Relaxed structures: Pd4AuIn

Films of Pd4AuIn with (100) faces were cut to different thicknesses. Each has the bulk's composition, and bare surfaces. Indices refer to the conventional cell of the ordered crystal (C2/m). The in-plane lattice was held at the bulk's, and all atoms relaxed.

The (100) surface of Pd4AuIn (C2/m), 4.2 Å film, relaxed in r2SCAN:
6
Lattice="5.771 0 0 0 3.94 0 0 0 15.8229" pbc="T T F"
Pd 2.867 0 6.586
Pd 5.714 0 6.586
Au 1.405 1.97 7.911
In 4.29 1.97 7.911
Pd 2.867 0 9.237
Pd 5.714 0 9.237

The (100) surface of Pd4AuIn (C2/m), 4.2 Å film, relaxed in PBEsol:
6
Lattice="5.7015 0 0 0 3.9218 0 0 0 15.8229" pbc="T T F"
Pd 2.824 0 6.594
Pd 5.653 0 6.594
Au 1.388 1.961 7.911
In 4.239 1.961 7.911
Pd 2.824 0 9.229
Pd 5.653 0 9.229

The (100) surface of Pd4AuIn (C2/m), 8.4 Å film, relaxed in r2SCAN:
12
Lattice="5.771 0 0 0 3.94 0 0 0 20.0232" pbc="T T F"
Pd 2.867 0 6.576
Pd 5.699 0 6.571
Au 1.389 1.97 7.866
In 4.282 1.97 7.864
Pd 2.829 0 9.302
Pd 5.724 0 9.315
Pd 1.386 1.97 10.721
Pd 4.261 1.97 10.708
Au 2.825 0 12.158
In 5.703 0 12.159
Pd 1.348 1.97 13.448
Pd 4.287 1.97 13.452

The (100) surface of Pd4AuIn (C2/m), 8.4 Å film, relaxed in PBEsol:
12
Lattice="5.7015 0 0 0 3.9218 0 0 0 20.0232" pbc="T T F"
Pd 2.823 0 6.604
Pd 5.645 0 6.598
Au 1.375 1.961 7.887
In 4.232 1.961 7.871
Pd 2.792 0 9.315
Pd 5.658 0 9.326
Pd 1.371 1.961 10.708
Pd 4.207 1.961 10.697
Au 2.789 0 12.136
In 5.633 0 12.152
Pd 1.34 1.961 13.42
Pd 4.22 1.961 13.425

The (100) surface of Pd4AuIn (C2/m), 12.6 Å film, relaxed in r2SCAN:
18
Lattice="5.771 0 0 0 3.94 0 0 0 24.2234" pbc="T T F"
Pd 2.869 0 6.57
Pd 5.7 0 6.564
Au 1.393 1.97 7.842
In 4.281 1.97 7.85
Pd 2.833 0 9.302
Pd 5.724 0 9.3
Pd 1.373 1.97 10.705
Pd 4.264 1.97 10.702
Au 2.81 0 12.112
In 5.695 0 12.112
Pd 1.355 1.97 13.521
Pd 4.246 1.97 13.518
Pd 2.786 0 14.922
Pd 5.666 0 14.923
In 1.338 1.97 16.373
Au 4.226 1.97 16.382
Pd 2.75 0 17.653
Pd 5.69 0 17.66

The (100) surface of Pd4AuIn (C2/m), 12.6 Å film, relaxed in PBEsol:
18
Lattice="5.7015 0 0 0 3.9218 0 0 0 24.2234" pbc="T T F"
Pd 2.825 0 6.612
Pd 5.646 0 6.606
Au 1.379 1.961 7.883
In 4.231 1.961 7.874
Pd 2.797 0 9.329
Pd 5.66 0 9.324
Pd 1.364 1.961 10.712
Pd 4.21 1.961 10.709
Au 2.776 0 12.112
In 5.626 0 12.112
Pd 1.341 1.961 13.514
Pd 4.187 1.961 13.512
Pd 2.755 0 14.894
Pd 5.593 0 14.899
In 1.32 1.961 16.35
Au 4.172 1.961 16.34
Pd 2.727 0 17.611
Pd 5.607 0 17.617

The (100) surface of Pd4AuIn (C2/m), 16.8 Å film, relaxed in r2SCAN:
24
Lattice="5.771 0 0 0 3.94 0 0 0 28.4237" pbc="T T F"
Pd 2.868 0 6.566
Pd 5.704 0 6.557
Au 1.394 1.97 7.834
In 4.285 1.97 7.836
Pd 2.836 0 9.289
Pd 5.722 0 9.289
Pd 1.372 1.97 10.695
Pd 4.265 1.97 10.698
Au 2.812 0 12.091
In 5.696 0 12.098
Pd 1.354 1.97 13.504
Pd 4.243 1.97 13.515
Pd 2.781 0 14.908
Pd 5.67 0 14.92
In 1.328 1.97 16.326
Au 4.212 1.97 16.333
Pd 2.759 0 17.725
Pd 5.651 0 17.729
Pd 1.302 1.97 19.135
Pd 4.188 1.97 19.135
In 2.739 0 20.588
Au 5.63 0 20.589
Pd 1.32 1.97 21.867
Pd 4.156 1.97 21.858

The (100) surface of Pd4AuIn (C2/m), 16.8 Å film, relaxed in PBEsol:
24
Lattice="5.7015 0 0 0 3.9218 0 0 0 28.4237" pbc="T T F"
Pd 2.825 0 6.625
Pd 5.65 0 6.617
Au 1.381 1.961 7.892
In 4.235 1.961 7.878
Pd 2.8 0 9.334
Pd 5.658 0 9.331
Pd 1.364 1.961 10.716
Pd 4.211 1.961 10.722
Au 2.779 0 12.109
In 5.628 0 12.116
Pd 1.341 1.961 13.512
Pd 4.186 1.961 13.526
Pd 2.753 0 14.898
Pd 5.598 0 14.912
In 1.311 1.961 16.308
Au 4.161 1.961 16.315
Pd 2.728 0 17.701
Pd 5.575 0 17.708
Pd 1.281 1.961 19.093
Pd 4.139 1.961 19.089
In 2.704 0 20.545
Au 5.559 0 20.532
Pd 1.289 1.961 21.807
Pd 4.115 1.961 21.799
